Crystal record: Zn3CdSn2O8 (Pm)

This crystal was built from Cd2SnO4 (Pbam) by replacing 75% of the Cd by Zn in an ordered pattern.

Method
PBEsol: plane-wave DFT, gave the structure
MACE-MPA-0: machine-learned potential, relaxed for itself

Computing times, on virtual CPUs of a shared Intel Xeon (Granite Rapids) server
Method | k-points | One run
PBEsol | 5×3×9 | 3.1 min on 1 CPU
MACE-MPA-0 | n/a | under 1 s on 1 CPU
One run is the wall time to compute the 14-atom cell from scratch, at fixed geometry with those k-points, plus any analysis of its bands, orbitals and charges, which differs between methods.

An atom moved by 1.2 Å as the cell relaxed, so its bonds may not be those that it was built with.

Structure
data_Zn3CdSn2O8
_symmetry_space_group_name_H-M 'Pm'
_symmetry_Int_Tables_number 6
_cell_length_a 5.324
_cell_length_b 3.28
_cell_length_c 9.623
_cell_angle_alpha 90
_cell_angle_beta 90.82
_cell_angle_gamma 90
loop_
_atom_site_label
_atom_site_fract_x
_atom_site_fract_y
_atom_site_fract_z
O1 0.296 0 0.8664
O2 0.7109 0 0.1337
O3 0.7602 0 0.6412
O4 0.1745 0 0.3804
O5 0.3714 0.5 0.6102
O6 0.6483 0.5 0.3749
O7 0.1649 0.5 0.1201
O8 0.8371 0.5 0.8971
Zn1 0.0134 0.5 0.3204
Cd1 0.9999 0.5 0.6767
Zn2 0.4905 0.5 0.8167
Zn3 0.528 0.5 0.1677
Sn1 0.0059 0 0.0027
Sn2 0.499 0 0.4919

Properties
Property | Method and value
Band gap (eV) | PBEsol gives 0.71
Formation energy (eV/atom) | PBEsol gives −1.475, MACE-MPA-0 gives −1.567
Volume per atom (Å³) | PBEsol gives 12.00, MACE-MPA-0 gives 12.57
Bulk modulus (GPa) | PBEsol gives 145, MACE-MPA-0 gives 132
Harmonic-mean electron mass (m_e) | PBEsol gives 0.156
Harmonic-mean hole mass (m_e) | PBEsol gives 1.29

In PBEsol the gap is direct; the valence edge is mainly O p; the conduction edge is mainly O s, Zn s and Sn s.

Stability
At 0 K, PBEsol finds no imaginary vibration at the zone centre.